Relaxed structures: Hf2Ta3NbC6

One point defect at a time was put into Hf2Ta3NbC6: Ta-on-Hf antisite; C interstitial. The perfect cell has 24 atoms. Its lattice was held, and the atoms relaxed.

Hf2Ta3NbC6 (P-1), relaxed in r2SCAN:
{"group": "P-1", "cell": {"a": 3.196, "b": 5.543, "c": 8.438, "alpha": 109.08, "beta": 100.92, "gamma": 90.0}, "sites": [["C", "2i", 0.083, 0.2553, 0.1659], ["C", "2i", 0.2489, 0.7395, 0.4977], ["C", "2i", 0.4184, 0.2575, 0.8368], ["Hf", "2i", 0.1658, 0.9999, 0.3313], ["Nb", "1d", 0.5, 0, 0], ["Ta", "1c", 0, 0.5, 0], ["Ta", "2i", 0.3347, 0.5016, 0.6699]]}

Hf2Ta3NbC6 (P-1), relaxed in PBEsol:
{"group": "P-1", "cell": {"a": 3.177, "b": 5.508, "c": 8.391, "alpha": 109.08, "beta": 100.91, "gamma": 90.0}, "sites": [["C", "2i", 0.0827, 0.2544, 0.1654], ["C", "2i", 0.2487, 0.7396, 0.4977], ["C", "2i", 0.4185, 0.2571, 0.837], ["Hf", "2i", 0.1656, 0.9999, 0.3316], ["Nb", "1d", 0.5, 0, 0], ["Ta", "1c", 0, 0.5, 0], ["Ta", "2i", 0.3351, 0.5017, 0.6697]]}

Hf2Ta3NbC6 (P-1), relaxed in r2SCAN+SOC:
{"group": "P-1", "cell": {"a": 3.195, "b": 5.541, "c": 8.435, "alpha": 109.08, "beta": 100.92, "gamma": 90.0}, "sites": [["C", "2i", 0.0831, 0.2553, 0.166], ["C", "2i", 0.2489, 0.7396, 0.4977], ["C", "2i", 0.4184, 0.2575, 0.8367], ["Hf", "2i", 0.1658, 0, 0.3314], ["Nb", "1d", 0.5, 0, 0], ["Ta", "1c", 0, 0.5, 0], ["Ta", "2i", 0.3347, 0.5016, 0.6699]]}

A neutral Ta-on-Hf antisite in Hf2Ta3NbC6 (P-1), 24-atom cell, relaxed in r2SCAN:
24
Lattice="0 -6.3925 0 1.8523 -3.1962 -5.2249 6.4416 1.5981 5.2102" pbc="T T T"
Hf 3.988 -6.39 -3.496
C 2.423 -7.988 -3.024
C 2.424 -4.797 -3.027
C 4.601 -6.37 -1.278
C 4.601 -3.218 -1.279
Ta 3.054 -4.794 -0.886
Ta 3.064 -1.6 -0.878
C 1.543 -6.395 -0.474
C 1.545 -3.193 -0.47
Nb 8.285 -6.387 -0.02
Nb 8.286 -3.202 -0.017
C 6.743 -4.795 0.427
C 6.75 -1.598 0.454
Ta 5.245 -6.393 0.867
Ta 5.244 -3.195 0.867
C 3.719 -4.795 1.256
C 3.725 -1.598 1.287
Hf 2.14 -0.002 1.729
Ta 7.35 -4.795 2.592
Ta 7.362 -1.598 2.602
C 5.845 -3.175 3.021
C 5.845 -0.021 3.02
Hf 4.308 -4.795 3.483
Ta 4.317 -1.598 3.488

A neutral Ta-on-Hf antisite in Hf2Ta3NbC6 (P-1), 24-atom cell, relaxed in PBEsol:
24
Lattice="0 -6.3544 0 1.8398 -3.1772 -5.192 6.4071 1.5886 5.1806" pbc="T T T"
Hf 3.965 -6.352 -3.471
C 2.408 -7.941 -3.008
C 2.408 -4.768 -3.012
C 4.574 -6.333 -1.269
C 4.574 -3.199 -1.27
Ta 3.037 -4.765 -0.878
Ta 3.049 -1.589 -0.87
C 1.529 -6.357 -0.468
C 1.531 -3.174 -0.464
Nb 8.24 -6.35 -0.015
Nb 8.241 -3.182 -0.013
C 6.71 -4.766 0.426
C 6.718 -1.589 0.452
Ta 5.214 -6.355 0.863
Ta 5.213 -3.177 0.863
C 3.699 -4.766 1.25
C 3.705 -1.589 1.281
Hf 2.129 -0.002 1.721
Ta 7.309 -4.766 2.579
Ta 7.322 -1.588 2.588
C 5.814 -3.157 3.007
C 5.813 -0.02 3.007
Hf 4.284 -4.766 3.462
Ta 4.29 -1.589 3.465

A neutral Ta-on-Hf antisite in Hf2Ta3NbC6 (P-1), 24-atom cell, relaxed in r2SCAN+SOC:
24
Lattice="0 -6.3897 0 1.8514 -3.1948 -5.2224 6.4395 1.5974 5.2081" pbc="T T T"
Hf 3.987 -6.388 -3.494
C 2.423 -7.985 -3.022
C 2.424 -4.795 -3.026
C 4.599 -6.367 -1.277
C 4.6 -3.217 -1.278
Ta 3.053 -4.791 -0.886
Ta 3.063 -1.599 -0.878
C 1.544 -6.393 -0.473
C 1.545 -3.192 -0.469
Nb 8.282 -6.384 -0.019
Nb 8.284 -3.201 -0.016
C 6.74 -4.792 0.427
C 6.747 -1.598 0.454
Ta 5.243 -6.39 0.867
Ta 5.242 -3.194 0.867
C 3.717 -4.792 1.256
C 3.724 -1.598 1.286
Hf 2.14 -0.002 1.729
Ta 7.347 -4.793 2.592
Ta 7.36 -1.597 2.601
C 5.843 -3.174 3.019
C 5.843 -0.02 3.019
Hf 4.306 -4.792 3.481
Ta 4.315 -1.597 3.486

A neutral C interstitial in Hf2Ta3NbC6 (P-1), 24-atom cell, relaxed in r2SCAN:
25
Lattice="0 -6.3925 0 1.8523 -3.1962 -5.2249 6.4416 1.5981 5.2102" pbc="T T T"
Hf 3.978 -6.447 -3.479
Hf 3.972 -3.147 -3.485
C 2.289 -7.988 -3.092
C 2.453 -4.791 -3.04
Ta 0.957 -6.393 -2.694
C 4.406 -7.994 -1.886
C 4.614 -6.606 -1.293
C 4.617 -2.987 -1.294
Ta 2.963 -4.775 -0.908
Ta 2.771 -1.593 -0.719
C 1.488 -6.356 -0.456
C 1.501 -3.228 -0.448
Nb 0.035 -4.772 -0.025
Nb 8.252 -3.243 0.014
C 6.731 -4.796 0.404
C 6.762 -1.602 0.435
Ta 5.268 -6.373 0.836
Ta 5.222 -3.202 0.846
C 3.807 -4.794 1.098
C 3.664 -1.597 1.256
Ta 7.344 -1.595 2.534
C 5.904 -3.148 2.97
C 5.905 -0.053 2.975
Hf 4.314 -1.594 3.43
Hf 4.611 -4.802 3.451

A neutral C interstitial in Hf2Ta3NbC6 (P-1), 24-atom cell, relaxed in PBEsol:
25
Lattice="0 -6.3544 0 1.8398 -3.1772 -5.192 6.4071 1.5886 5.1806" pbc="T T T"
Hf 3.954 -6.396 -3.473
Hf 3.948 -3.138 -3.476
C 2.293 -7.942 -3.062
C 2.434 -4.764 -3.029
Ta 0.951 -6.352 -2.665
C 4.378 -7.945 -1.891
C 4.576 -6.57 -1.29
C 4.578 -2.964 -1.291
Ta 2.97 -4.753 -0.899
Ta 2.753 -1.584 -0.718
C 1.469 -6.313 -0.455
C 1.484 -3.215 -0.448
Nb 0.027 -4.745 -0.021
Nb 8.207 -3.213 0.006
C 6.699 -4.768 0.41
C 6.727 -1.591 0.434
Ta 5.23 -6.347 0.84
Ta 5.197 -3.178 0.847
C 3.78 -4.767 1.11
C 3.651 -1.587 1.249
Ta 7.312 -1.589 2.534
C 5.875 -3.128 2.961
C 5.876 -0.053 2.966
Hf 4.583 -4.771 3.426
Hf 4.285 -1.586 3.416

A neutral C interstitial in Hf2Ta3NbC6 (P-1), 24-atom cell, relaxed in r2SCAN+SOC:
25
Lattice="0 -6.3897 0 1.8514 -3.1948 -5.2224 6.4395 1.5974 5.2081" pbc="T T T"
Hf 3.977 -6.444 -3.478
Hf 3.97 -3.145 -3.484
C 2.289 -7.985 -3.09
C 2.453 -4.789 -3.038
Ta 0.956 -6.39 -2.693
C 4.405 -7.99 -1.885
C 4.612 -6.603 -1.292
C 4.616 -2.986 -1.294
Ta 2.963 -4.774 -0.908
Ta 2.769 -1.593 -0.719
C 1.488 -6.354 -0.455
C 1.501 -3.227 -0.448
Nb 0.035 -4.77 -0.025
Nb 8.249 -3.241 0.014
C 6.728 -4.794 0.403
C 6.758 -1.602 0.435
Ta 5.266 -6.37 0.836
Ta 5.22 -3.2 0.846
C 3.805 -4.792 1.097
C 3.663 -1.597 1.255
Ta 7.342 -1.594 2.533
C 5.901 -3.146 2.969
C 5.902 -0.053 2.974
Hf 4.61 -4.8 3.449
Hf 4.312 -1.593 3.429
